Relaxed structures: GaAlO3

One point defect at a time was put into GaAlO3: O vacancy (site 2 of 2); Al vacancy; Ga vacancy. The perfect cell has 40 atoms. Its lattice was held, and the atoms relaxed.

A neutral O vacancy (site 2 of 2) in GaAlO3 (R32), 40-atom cell, relaxed in PBEsol (VASP):
{"group": "C2", "cell": {"a": 10.475, "b": 9.788, "c": 7.168, "beta": 95.32}, "sites": [["Al", "4c", 0.1032, 0.5008, 0.8975], ["Al", "4c", 0.1036, 0.0003, 0.8976], ["Al", "4c", 0.146, 0.7511, 0.6035], ["Al", "4c", 0.153, 0.2481, 0.6051], ["Ga", "4c", 0.099, 0.4923, 0.404], ["Ga", "4c", 0.1039, 0.0012, 0.3944], ["Ga", "4c", 0.1439, 0.7488, 0.1068], ["Ga", "4c", 0.1454, 0.2509, 0.1039], ["O", "2a", 0, 0.1468, 0], ["O", "2a", 0, 0.6468, 0], ["O", "2b", 0, 0.8435, 0.5], ["O", "4c", 0.0726, 0.4264, 0.1474], ["O", "4c", 0.0731, 0.9266, 0.1469], ["O", "4c", 0.0791, 0.0808, 0.6583], ["O", "4c", 0.0825, 0.5834, 0.6642], ["O", "4c", 0.1711, 0.3296, 0.8404], ["O", "4c", 0.1718, 0.8301, 0.8426], ["O", "4c", 0.1733, 0.1794, 0.3546], ["O", "4c", 0.1744, 0.6724, 0.3545], ["O", "4c", 0.2476, 0.8957, 0.4977], ["O", "4c", 0.2496, 0.0927, 0.9998]]}

A neutral Ga vacancy in GaAlO3 (R32), 40-atom cell, spin-polarized, relaxed in PBEsol (VASP):
{"group": "R3", "cell": {"a": 9.788, "c": 13.23}, "sites": [["Al", "3a", 0, 0, 0.1037], ["Al", "3a", 0, 0, 0.8963], ["Al", "9b", 0.0036, 0.5013, 0.896], ["Al", "9b", 0.0062, 0.5062, 0.1036], ["Ga", "3a", 0, 0, 0.5798], ["Ga", "9b", 0.0018, 0.5021, 0.6057], ["Ga", "9b", 0.0029, 0.4996, 0.3956], ["O", "9b", 0.0016, 0.3418, 0.4981], ["O", "9b", 0.0017, 0.6499, 0.0033], ["O", "9b", 0.0092, 0.8337, 0.8334], ["O", "9b", 0.0233, 0.2057, 0.3324], ["O", "9b", 0.147, 0.0018, 0.0005], ["O", "9b", 0.1654, 0.6676, 0.172], ["O", "9b", 0.1688, 0.4818, 0.3316], ["O", "9b", 0.17, 0.6773, 0.836]]}
